Crystal record: AgCrZrSe4 (P2/m)

The starting structure is that of AgCrZrS4 (P2/m), with S replaced by Se.

Method
PBE: plane-wave DFT (GPAW), gave the structure
HSEsol: hybrid DFT (VASP), at the PBE geometry
SevenNet-l3i5: machine-learned potential, relaxed for itself
r2SCAN: meta-GGA DFT (VASP), at the PBE geometry

Computing times, on virtual CPUs of a shared server
Method | k-points | One run
PBE (GPAW) | 6×10×6 | 3 min on 8 CPUs
r2SCAN (VASP) | 6×10×6 | not given
HSEsol (VASP) | 3×6×3 | not given
SevenNet-l3i5 | n/a | under 1 s on 1 CPU
One run is the wall time to compute the 7-atom cell from scratch, at fixed geometry with those k-points, plus any analysis of its bands, orbitals and charges, which differs between methods.

The HSEsol k-mesh misses a band edge, which was reached by a step of 0.31 eV along the PBE bands. The spins were started parallel, and another order may lie lower.

Properties
Property | Method and value
Band gap (eV) | PBE gives 0.09, HSEsol gives 0.59, r2SCAN gives 0.38
Formation energy (eV/atom) | PBE gives −0.767, SevenNet-l3i5 gives −0.756
Spin moment per atom (μB) | PBE gives 0.43, HSEsol gives 0.43, r2SCAN gives 0.43
Volume per atom (Å³) | PBE gives 23.53, SevenNet-l3i5 gives 23.78
Bulk modulus (GPa) | SevenNet-l3i5 gives 45

The PBE gap is so narrow that the bands may be crossed or inverted.

Stability
At 0 K, SevenNet-l3i5 finds no imaginary vibration in a supercell of 56 atoms.

Structure
The crystal is monoclinic (P2/m). Its primitive cell in extended XYZ format, in Å:
7
Lattice="6.4235 0 0.0318 0 3.7642 0 -0.1677 0 6.8112" pbc="T T T"
Cr 3.128 0 3.422
Se 1.028 0 4.964
Se 4.1 1.882 4.914
Se 2.156 1.882 1.929
Se 5.228 0 1.879
Zr -0.084 1.882 3.406
Ag 3.212 0 0.016

Zr has 6 Se at 2.68 Å; Cr has 6 Se at 2.59 to 2.61 Å; Ag has 6 Se at 2.75 to 2.88 Å.